Relaxed structures: Ga2AlPAs2

Biaxial strain was applied to Ga2AlPAs2 in the (100) plane. Positive strain is tensile. Indices refer to the conventional cell of the ordered crystal (I-4m2). The atoms and the rest of the lattice relaxed, so that the only stress is the imposed one.

Ga2AlPAs2 (I-4m2), relaxed in r2SCAN+D3(BJ) (GPAW):
{"group": "I-4m2", "cell": {"a": 3.953, "c": 16.749}, "sites": [["Al", "2b", 0, 0, 0.5], ["As", "4f", 0, 0.5, 0.0849], ["Ga", "4e", 0, 0, 0.1703], ["P", "2d", 0, 0.5, 0.75]]}

Ga2AlPAs2 (I-4m2), relaxed in PBEsol+D3(BJ) (SIESTA):
{"group": "I-4m2", "cell": {"a": 3.945, "c": 16.723}, "sites": [["Al", "2b", 0, 0, 0.5], ["As", "4f", 0, 0.5, 0.0853], ["Ga", "4e", 0, 0, 0.171], ["P", "2d", 0, 0.5, 0.75]]}

Ga2AlPAs2 (I-4m2), -1.2% biaxial strain in the (100) plane, relaxed in PBEsol (VASP):
{"group": "Imm2", "cell": {"a": 3.909, "b": 3.985, "c": 16.563}, "sites": [["Al", "2a", 0, 0, 0.5005], ["As", "2b", 0, 0.5, 0.5851], ["As", "2b", 0, 0.5, 0.9139], ["Ga", "2a", 0, 0, 0.1715], ["Ga", "2a", 0, 0, 0.8294], ["P", "2b", 0, 0.5, 0.2496]]}

Ga2AlPAs2 (I-4m2), -1.2% biaxial strain in the (100) plane, relaxed in r2SCAN+D3(BJ) (GPAW):
{"group": "Imm2", "cell": {"a": 3.906, "b": 3.982, "c": 16.548}, "sites": [["Al", "2a", 0, 0, 0.5005], ["As", "2b", 0, 0.5, 0.5843], ["As", "2b", 0, 0.5, 0.9146], ["Ga", "2a", 0, 0, 0.1708], ["Ga", "2a", 0, 0, 0.8301], ["P", "2b", 0, 0.5, 0.2496]]}

Ga2AlPAs2 (I-4m2), -1.2% biaxial strain in the (100) plane, relaxed in PBEsol+D3(BJ) (SIESTA):
{"group": "Imm2", "cell": {"a": 3.898, "b": 3.975, "c": 16.523}, "sites": [["Al", "2a", 0, 0, 0.5005], ["As", "2b", 0, 0.5, 0.5848], ["As", "2b", 0, 0.5, 0.9141], ["Ga", "2a", 0, 0, 0.1716], ["Ga", "2a", 0, 0, 0.8295], ["P", "2b", 0, 0.5, 0.2495]]}

Ga2AlPAs2 (I-4m2), -2.4% biaxial strain in the (100) plane, relaxed in PBEsol (VASP):
{"group": "Imm2", "cell": {"a": 3.861, "b": 4.018, "c": 16.362}, "sites": [["Al", "2a", 0, 0, 0.5011], ["As", "2b", 0, 0.5, 0.5844], ["As", "2b", 0, 0.5, 0.9133], ["Ga", "2a", 0, 0, 0.1721], ["Ga", "2a", 0, 0, 0.8299], ["P", "2b", 0, 0.5, 0.2491]]}

Ga2AlPAs2 (I-4m2), -2.4% biaxial strain in the (100) plane, relaxed in r2SCAN+D3(BJ) (GPAW):
{"group": "Imm2", "cell": {"a": 3.858, "b": 4.014, "c": 16.347}, "sites": [["Al", "2a", 0, 0, 0.5011], ["As", "2b", 0, 0.5, 0.5837], ["As", "2b", 0, 0.5, 0.9141], ["Ga", "2a", 0, 0, 0.1714], ["Ga", "2a", 0, 0, 0.8307], ["P", "2b", 0, 0.5, 0.249]]}

Ga2AlPAs2 (I-4m2), -2.4% biaxial strain in the (100) plane, relaxed in PBEsol+D3(BJ) (SIESTA):
{"group": "Imm2", "cell": {"a": 3.85, "b": 4.008, "c": 16.322}, "sites": [["Al", "2a", 0, 0, 0.5011], ["As", "2b", 0, 0.5, 0.5841], ["As", "2b", 0, 0.5, 0.9135], ["Ga", "2a", 0, 0, 0.1722], ["Ga", "2a", 0, 0, 0.8301], ["P", "2b", 0, 0.5, 0.249]]}

Ga2AlPAs2 (I-4m2), -3.6% biaxial strain in the (100) plane, relaxed in PBEsol (VASP):
{"group": "Imm2", "cell": {"a": 3.814, "b": 4.053, "c": 16.161}, "sites": [["Al", "2a", 0, 0, 0.5018], ["As", "2b", 0, 0.5, 0.5837], ["As", "2b", 0, 0.5, 0.9126], ["Ga", "2a", 0, 0, 0.1728], ["Ga", "2a", 0, 0, 0.8306], ["P", "2b", 0, 0.5, 0.2485]]}

Ga2AlPAs2 (I-4m2), -3.6% biaxial strain in the (100) plane, relaxed in LDA (GPAW):
{"group": "Imm2", "cell": {"a": 3.797, "b": 4.041, "c": 16.078}, "sites": [["Al", "2a", 0, 0, 0.5018], ["As", "2b", 0, 0.5, 0.5829], ["As", "2b", 0, 0.5, 0.9133], ["Ga", "2a", 0, 0, 0.1722], ["Ga", "2a", 0, 0, 0.8314], ["P", "2b", 0, 0.5, 0.2484]]}

Ga2AlPAs2 (I-4m2), -3.6% biaxial strain in the (100) plane, relaxed in r2SCAN+D3(BJ) (GPAW):
{"group": "Imm2", "cell": {"a": 3.811, "b": 4.049, "c": 16.146}, "sites": [["Al", "2a", 0, 0, 0.5017], ["As", "2b", 0, 0.5, 0.583], ["As", "2b", 0, 0.5, 0.9135], ["Ga", "2a", 0, 0, 0.1721], ["Ga", "2a", 0, 0, 0.8313], ["P", "2b", 0, 0.5, 0.2484]]}

Ga2AlPAs2 (I-4m2), -3.6% biaxial strain in the (100) plane, relaxed in PBEsol+D3(BJ) (SIESTA):
{"group": "Imm2", "cell": {"a": 3.803, "b": 4.045, "c": 16.121}, "sites": [["Al", "2a", 0, 0, 0.5018], ["As", "2b", 0, 0.5, 0.5834], ["As", "2b", 0, 0.5, 0.9127], ["Ga", "2a", 0, 0, 0.173], ["Ga", "2a", 0, 0, 0.8307], ["P", "2b", 0, 0.5, 0.2484]]}

Ga2AlPAs2 (I-4m2), -3.6% biaxial strain in the (100) plane, other dimensions held, relaxed in PBEsol (VASP):
{"group": "Imm2", "cell": {"a": 3.814, "b": 3.956, "c": 16.161}, "sites": [["Al", "2a", 0, 0, 0.5011], ["As", "2b", 0, 0.5, 0.5845], ["As", "2b", 0, 0.5, 0.9132], ["Ga", "2a", 0, 0, 0.1723], ["Ga", "2a", 0, 0, 0.8299], ["P", "2b", 0, 0.5, 0.249]]}

Ga2AlPAs2 (I-4m2), -3.6% biaxial strain in the (100) plane, other dimensions held, relaxed in r2SCAN+D3(BJ) (GPAW):
{"group": "Imm2", "cell": {"a": 3.811, "b": 3.953, "c": 16.146}, "sites": [["Al", "2a", 0, 0, 0.5011], ["As", "2b", 0, 0.5, 0.5837], ["As", "2b", 0, 0.5, 0.9141], ["Ga", "2a", 0, 0, 0.1715], ["Ga", "2a", 0, 0, 0.8307], ["P", "2b", 0, 0.5, 0.249]]}

Ga2AlPAs2 (I-4m2), -3.6% biaxial strain in the (100) plane, other dimensions held, relaxed in PBEsol+D3(BJ) (SIESTA):
{"group": "Imm2", "cell": {"a": 3.803, "b": 3.945, "c": 16.121}, "sites": [["Al", "2a", 0, 0, 0.5011], ["As", "2b", 0, 0.5, 0.5842], ["As", "2b", 0, 0.5, 0.9134], ["Ga", "2a", 0, 0, 0.1724], ["Ga", "2a", 0, 0, 0.8299], ["P", "2b", 0, 0.5, 0.249]]}
